Relaxed structures: CaMg9Co2

A uniaxial stress strained CaMg9Co2 along [1-100]. Positive strain is tensile. Indices refer to the conventional cell of the ordered crystal (P6/mmm). The atoms and the rest of the lattice relaxed, so that the only stress is the imposed one.

CaMg9Co2 (P6/mmm), relaxed in PBE (SIESTA):
{"group": "P6/mmm", "cell": {"a": 8.952, "c": 3.891}, "sites": [["Ca", "1a", 0, 0, 0], ["Co", "2c", "1/3", "2/3", 0], ["Mg", "3f", 0, 0.5, 0], ["Mg", "6m", 0.2115, 0.423, 0.5]]}

CaMg9Co2 (P6/mmm), -1.6% uniaxial strain along [1-100], relaxed in PBEsol (VASP):
{"group": "Cmmm", "cell": {"a": 8.833, "b": 14.972, "c": 3.984}, "sites": [["Ca", "2a", 0, 0, 0], ["Co", "4i", 0, 0.332, 0], ["Mg", "2b", 0, 0.5, 0], ["Mg", "4e", 0.25, 0.25, 0], ["Mg", "4j", 0, 0.2124, 0.5], ["Mg", "8q", 0.1776, 0.3927, 0.5]]}

CaMg9Co2 (P6/mmm), -1.6% uniaxial strain along [1-100], relaxed in PBE (SIESTA):
{"group": "Cmmm", "cell": {"a": 8.968, "b": 15.261, "c": 3.932}, "sites": [["Ca", "2a", 0, 0, 0], ["Co", "4i", 0, 0.3324, 0], ["Mg", "2b", 0, 0.5, 0], ["Mg", "4e", 0.25, 0.25, 0], ["Mg", "4j", 0, 0.2109, 0.5], ["Mg", "8q", 0.1814, 0.394, 0.5]]}

CaMg9Co2 (P6/mmm), -0.8% uniaxial strain along [1-100], relaxed in PBEsol (VASP):
{"group": "Cmmm", "cell": {"a": 8.808, "b": 15.094, "c": 3.969}, "sites": [["Ca", "2a", 0, 0, 0], ["Co", "4i", 0, 0.3327, 0], ["Mg", "2b", 0, 0.5, 0], ["Mg", "4e", 0.25, 0.25, 0], ["Mg", "4j", 0, 0.2132, 0.5], ["Mg", "8q", 0.1783, 0.3929, 0.5]]}

CaMg9Co2 (P6/mmm), -0.8% uniaxial strain along [1-100], relaxed in PBE (SIESTA):
{"group": "Cmmm", "cell": {"a": 8.959, "b": 15.385, "c": 3.911}, "sites": [["Ca", "2a", 0, 0, 0], ["Co", "4i", 0, 0.3329, 0], ["Mg", "2b", 0, 0.5, 0], ["Mg", "4e", 0.25, 0.25, 0], ["Mg", "4j", 0, 0.2113, 0.5], ["Mg", "8q", 0.1821, 0.3941, 0.5]]}

CaMg9Co2 (P6/mmm), +0.8% uniaxial strain along [1-100], relaxed in PBEsol (VASP):
{"group": "Cmmm", "cell": {"a": 8.762, "b": 15.337, "c": 3.941}, "sites": [["Ca", "2a", 0, 0, 0], ["Co", "4i", 0, 0.3339, 0], ["Mg", "2b", 0, 0.5, 0], ["Mg", "4e", 0.25, 0.25, 0], ["Mg", "4j", 0, 0.2148, 0.5], ["Mg", "8q", 0.1797, 0.3931, 0.5]]}

CaMg9Co2 (P6/mmm), +1.6% uniaxial strain along [1-100], relaxed in PBEsol (VASP):
{"group": "Cmmm", "cell": {"a": 8.741, "b": 15.459, "c": 3.926}, "sites": [["Ca", "2a", 0, 0, 0], ["Co", "4i", 0, 0.3345, 0], ["Mg", "2b", 0, 0.5, 0], ["Mg", "4e", 0.25, 0.25, 0], ["Mg", "4j", 0, 0.2156, 0.5], ["Mg", "8q", 0.1804, 0.3933, 0.5]]}

CaMg9Co2 (P6/mmm), +1.6% uniaxial strain along [1-100], relaxed in PBE (SIESTA):
{"group": "Cmmm", "cell": {"a": 8.968, "b": 15.757, "c": 3.825}, "sites": [["Ca", "2a", 0, 0, 0], ["Co", "4i", 0, 0.3338, 0], ["Mg", "2b", 0, 0.5, 0], ["Mg", "4e", 0.25, 0.25, 0], ["Mg", "4j", 0, 0.2116, 0.5], ["Mg", "8q", 0.184, 0.3945, 0.5]]}

CaMg9Co2 (P6/mmm), +1.6% uniaxial strain along [1-100], other dimensions held, relaxed in PBEsol (VASP):
{"group": "Cmmm", "cell": {"a": 8.785, "b": 15.459, "c": 3.955}, "sites": [["Ca", "2a", 0, 0, 0], ["Co", "4i", 0, 0.3342, 0], ["Mg", "2b", 0, 0.5, 0], ["Mg", "4e", 0.25, 0.25, 0], ["Mg", "4j", 0, 0.2159, 0.5], ["Mg", "8q", 0.1791, 0.3929, 0.5]]}

CaMg9Co2 (P6/mmm), +1.6% uniaxial strain along [1-100], other dimensions held, relaxed in PBE (SIESTA):
{"group": "Cmmm", "cell": {"a": 8.954, "b": 15.757, "c": 3.889}, "sites": [["Ca", "2a", 0, 0, 0], ["Co", "4i", 0, 0.334, 0], ["Mg", "2b", 0, 0.5, 0], ["Mg", "4e", 0.25, 0.25, 0], ["Mg", "4j", 0, 0.2135, 0.5], ["Mg", "8q", 0.1828, 0.3941, 0.5]]}
